Computed properties of SrAuO2 (R-3m)

This crystal was built from BaAuO2 (R-3m) by replacing Ba by Sr.

How was it computed?
r2SCAN: meta-GGA DFT (our DFT code), gave the structure
HSE06: hybrid DFT (our DFT code), relaxed for itself
PBEsol: plane-wave DFT (our DFT code), relaxed for itself
MACE-MPA-0: machine-learned potential, relaxed for itself

Computing times, on virtual CPUs of a shared AMD EPYC server
Method | k-points | One run
r2SCAN (our DFT code) | 10×10×10 | 42 s on 1 CPU
r2SCAN (VASP) | 10×10×10 | not given
PBEsol (our DFT code) | 10×10×10 | 29 s on 1 CPU
r2SCAN+rVV10 (VASP) | 10×10×10 | not given
r2SCAN-L (VASP) | 10×10×10 | not given
HSE06 (our DFT code) | 8×8×8 | 36 s on 4 CPUs
MACE-MPA-0 | n/a | under 1 s on 1 CPU
One run is the wall time to compute the 4-atom cell from scratch, at fixed geometry with those k-points, plus any analysis of its bands, orbitals and charges, which differs between methods.

HSE06 tends to make a metal's bands too wide and its moments too large, so a GGA is often nearer to measurement. The density of states is a broadened average over interpolated bands, and can be 20% or more from the value at the Fermi level itself.

What does the calculation predict?
Property | r2SCAN | HSE06 | PBEsol | MACE-MPA-0
Formation energy (eV/atom) | −1.519 | −1.223 | −1.431 | −1.558
Volume per atom (Å³) | 19.89 | 20.04 | 19.47 | 20.39
Bulk modulus (GPa) | 62 | n/a | 62 | 52
Density of states at E_F (states/eV per atom) | 1.56 | 1.38 | 1.47 | n/a
Shear modulus (GPa) | 13 | n/a | 14 | 17
Debye temperature from elasticity (K) | 177 | n/a | 183 | 201
Highest phonon at Γ (cm⁻¹) | n/a | 687 | 679 | 554

It has no band gap in r2SCAN, and the states at the Fermi level are mainly O p and Au d. It has none in HSE06 either.

What is known of its stability?
At 0 K, PBEsol finds no imaginary vibration at the zone centre, though HSE06 finds it unstable against strain.

Where are the atoms?
The crystal is trigonal (R-3m). Its primitive cell in JSON:
{"lattice_angstrom": [[1.9572, 3.39, 0.0], [-1.9572, 3.39, 0.0], [0.0, -2.26, 5.9939]], "species": ["O", "O", "Sr", "Au"], "fractional": [[0.3936, 0.3936, 0.1808], [0.6064, 0.6064, 0.8192], [0.0, 0.0, 0.0], [0.5, 0.5, 0.5]]}